Relaxed structures: In2Al4As3Sb3

In In2Al4As3Sb3, every Sb atom was replaced by P or Bi. Each began in the structure of In2Al4As3Sb3, and the atoms and the lattice relaxed within its symmetry.

In2Al4As3Sb3 (P3m1), relaxed in vdW-DF2 (VASP):
{"group": "P3m1", "cell": {"a": 4.434, "c": 21.818}, "sites": [["Al", "1a", 0, 0, 0.0024], ["Al", "1b", "1/3", "2/3", 0.1719], ["Al", "1b", "1/3", "2/3", 0.661], ["Al", "1c", "2/3", "1/3", 0.3416], ["As", "1a", 0, 0, 0.3746], ["As", "1b", "1/3", "2/3", 0.5456], ["As", "1c", "2/3", "1/3", 0.6943], ["In", "1a", 0, 0, 0.5013], ["In", "1c", "2/3", "1/3", 0.8201], ["Sb", "1a", 0, 0, 0.8767], ["Sb", "1b", "1/3", "2/3", 0.0455], ["Sb", "1c", "2/3", "1/3", 0.215]]}

In2Al4As3Sb3 (P3m1), relaxed in HSE06 (VASP):
{"group": "P3m1", "cell": {"a": 4.283, "c": 21.069}, "sites": [["Al", "1a", 0, 0, 0.0008], ["Al", "1b", "1/3", "2/3", 0.1715], ["Al", "1b", "1/3", "2/3", 0.6615], ["Al", "1c", "2/3", "1/3", 0.3426], ["As", "1a", 0, 0, 0.3761], ["As", "1b", "1/3", "2/3", 0.545], ["As", "1c", "2/3", "1/3", 0.6947], ["In", "1a", 0, 0, 0.5021], ["In", "1c", "2/3", "1/3", 0.82], ["Sb", "1a", 0, 0, 0.875], ["Sb", "1b", "1/3", "2/3", 0.0449], ["Sb", "1c", "2/3", "1/3", 0.2158]]}

In2Al4As3Sb3 (P3m1), relaxed in LDA (SIESTA):
{"group": "P3m1", "cell": {"a": 4.256, "c": 20.92}, "sites": [["Al", "1a", 0, 0, 0.0009], ["Al", "1b", "1/3", "2/3", 0.1718], ["Al", "1b", "1/3", "2/3", 0.6618], ["Al", "1c", "2/3", "1/3", 0.3431], ["As", "1a", 0, 0, 0.376], ["As", "1b", "1/3", "2/3", 0.545], ["As", "1c", "2/3", "1/3", 0.6941], ["In", "1a", 0, 0, 0.5019], ["In", "1c", "2/3", "1/3", 0.8193], ["Sb", "1a", 0, 0, 0.875], ["Sb", "1b", "1/3", "2/3", 0.045], ["Sb", "1c", "2/3", "1/3", 0.2161]]}

In2Al4As3P3 (P3m1), relaxed in r2SCAN (VASP):
{"group": "P3m1", "cell": {"a": 4.039, "c": 19.829}, "sites": [["Al", "1a", 0, 0, 0.0084], ["Al", "1b", "1/3", "2/3", 0.1641], ["Al", "1b", "1/3", "2/3", 0.6696], ["Al", "1c", "2/3", "1/3", 0.3203], ["As", "1a", 0, 0, 0.3607], ["As", "1b", "1/3", "2/3", 0.5466], ["As", "1c", "2/3", "1/3", 0.7096], ["In", "1a", 0, 0, 0.4933], ["In", "1c", "2/3", "1/3", 0.8426], ["P", "1a", 0, 0, 0.8897], ["P", "1b", "1/3", "2/3", 0.0445], ["P", "1c", "2/3", "1/3", 0.2006]]}

In2Al4As3P3 (P3m1), relaxed in PBEsol (GPAW):
{"group": "P3m1", "cell": {"a": 4.037, "c": 19.783}, "sites": [["Al", "1a", 0, 0, 0.0083], ["Al", "1b", "1/3", "2/3", 0.1642], ["Al", "1b", "1/3", "2/3", 0.6697], ["Al", "1c", "2/3", "1/3", 0.3204], ["As", "1a", 0, 0, 0.3611], ["As", "1b", "1/3", "2/3", 0.5463], ["As", "1c", "2/3", "1/3", 0.7101], ["In", "1a", 0, 0, 0.4934], ["In", "1c", "2/3", "1/3", 0.8427], ["P", "1a", 0, 0, 0.8892], ["P", "1b", "1/3", "2/3", 0.0442], ["P", "1c", "2/3", "1/3", 0.2004]]}

In2Al4As3P3 (P3m1), relaxed in LDA (SIESTA):
{"group": "P3m1", "cell": {"a": 4.021, "c": 19.706}, "sites": [["Al", "1a", 0, 0, 0.0085], ["Al", "1b", "1/3", "2/3", 0.1643], ["Al", "1b", "1/3", "2/3", 0.6698], ["Al", "1c", "2/3", "1/3", 0.3205], ["As", "1a", 0, 0, 0.3609], ["As", "1b", "1/3", "2/3", 0.5464], ["As", "1c", "2/3", "1/3", 0.7098], ["In", "1a", 0, 0, 0.4932], ["In", "1c", "2/3", "1/3", 0.8425], ["P", "1a", 0, 0, 0.8894], ["P", "1b", "1/3", "2/3", 0.0443], ["P", "1c", "2/3", "1/3", 0.2005]]}

In2Al4As3Bi3 (P3m1), relaxed in PBEsol (GPAW):
{"group": "P3m1", "cell": {"a": 4.332, "c": 21.388}, "sites": [["Al", "1a", 0, 0, 0.9994], ["Al", "1b", "1/3", "2/3", 0.1744], ["Al", "1b", "1/3", "2/3", 0.6587], ["Al", "1c", "2/3", "1/3", 0.3494], ["As", "1a", 0, 0, 0.3797], ["As", "1b", "1/3", "2/3", 0.544], ["As", "1c", "2/3", "1/3", 0.6896], ["Bi", "1a", 0, 0, 0.8719], ["Bi", "1b", "1/3", "2/3", 0.0461], ["Bi", "1c", "2/3", "1/3", 0.2209], ["In", "1a", 0, 0, 0.5036], ["In", "1c", "2/3", "1/3", 0.8123]]}

In2Al4As3Bi3 (P3m1), relaxed in vdW-DF2 (VASP):
{"group": "P3m1", "cell": {"a": 4.511, "c": 22.283}, "sites": [["Al", "1a", 0, 0, 0.0009], ["Al", "1b", "1/3", "2/3", 0.1746], ["Al", "1b", "1/3", "2/3", 0.6579], ["Al", "1c", "2/3", "1/3", 0.348], ["As", "1a", 0, 0, 0.3788], ["As", "1b", "1/3", "2/3", 0.5447], ["As", "1c", "2/3", "1/3", 0.6895], ["Bi", "1a", 0, 0, 0.8734], ["Bi", "1b", "1/3", "2/3", 0.0464], ["Bi", "1c", "2/3", "1/3", 0.2197], ["In", "1a", 0, 0, 0.5034], ["In", "1c", "2/3", "1/3", 0.8128]]}

In2Al4As3Bi3 (P3m1), relaxed in LDA (SIESTA):
{"group": "P3m1", "cell": {"a": 4.317, "c": 21.306}, "sites": [["Al", "1a", 0, 0, 0.9994], ["Al", "1b", "1/3", "2/3", 0.1743], ["Al", "1b", "1/3", "2/3", 0.6589], ["Al", "1c", "2/3", "1/3", 0.3494], ["As", "1a", 0, 0, 0.3796], ["As", "1b", "1/3", "2/3", 0.5442], ["As", "1c", "2/3", "1/3", 0.6895], ["Bi", "1a", 0, 0, 0.8718], ["Bi", "1b", "1/3", "2/3", 0.046], ["Bi", "1c", "2/3", "1/3", 0.2208], ["In", "1a", 0, 0, 0.5035], ["In", "1c", "2/3", "1/3", 0.8125]]}

In2Al4As3Bi3 (P3m1), held on the lattice of In2Al4As3Sb3, relaxed in r2SCAN (VASP):
{"group": "P3m1", "cell": {"a": 4.286, "c": 21.074}, "sites": [["Al", "1a", 0, 0, 0.0001], ["Al", "1b", "1/3", "2/3", 0.1744], ["Al", "1b", "1/3", "2/3", 0.6588], ["Al", "1c", "2/3", "1/3", 0.349], ["As", "1a", 0, 0, 0.3788], ["As", "1b", "1/3", "2/3", 0.5441], ["As", "1c", "2/3", "1/3", 0.6891], ["Bi", "1a", 0, 0, 0.8729], ["Bi", "1b", "1/3", "2/3", 0.0463], ["Bi", "1c", "2/3", "1/3", 0.2206], ["In", "1a", 0, 0, 0.5033], ["In", "1c", "2/3", "1/3", 0.8126]]}

In2Al4As3Bi3 (P3m1), held on the lattice of In2Al4As3Sb3, relaxed in PBEsol (GPAW):
{"group": "P3m1", "cell": {"a": 4.27, "c": 20.995}, "sites": [["Al", "1a", 0, 0, 0.9996], ["Al", "1b", "1/3", "2/3", 0.1746], ["Al", "1b", "1/3", "2/3", 0.6591], ["Al", "1c", "2/3", "1/3", 0.3499], ["As", "1a", 0, 0, 0.3791], ["As", "1b", "1/3", "2/3", 0.5438], ["As", "1c", "2/3", "1/3", 0.6887], ["Bi", "1a", 0, 0, 0.8721], ["Bi", "1b", "1/3", "2/3", 0.0464], ["Bi", "1c", "2/3", "1/3", 0.2213], ["In", "1a", 0, 0, 0.5035], ["In", "1c", "2/3", "1/3", 0.8119]]}

In2Al4As3Bi3 (P3m1), held on the lattice of In2Al4As3Sb3, relaxed in LDA (SIESTA):
{"group": "P3m1", "cell": {"a": 4.256, "c": 20.92}, "sites": [["Al", "1a", 0, 0, 0.9997], ["Al", "1b", "1/3", "2/3", 0.1746], ["Al", "1b", "1/3", "2/3", 0.6593], ["Al", "1c", "2/3", "1/3", 0.3499], ["As", "1a", 0, 0, 0.3789], ["As", "1b", "1/3", "2/3", 0.544], ["As", "1c", "2/3", "1/3", 0.6885], ["Bi", "1a", 0, 0, 0.8721], ["Bi", "1b", "1/3", "2/3", 0.0463], ["Bi", "1c", "2/3", "1/3", 0.2213], ["In", "1a", 0, 0, 0.5034], ["In", "1c", "2/3", "1/3", 0.812]]}
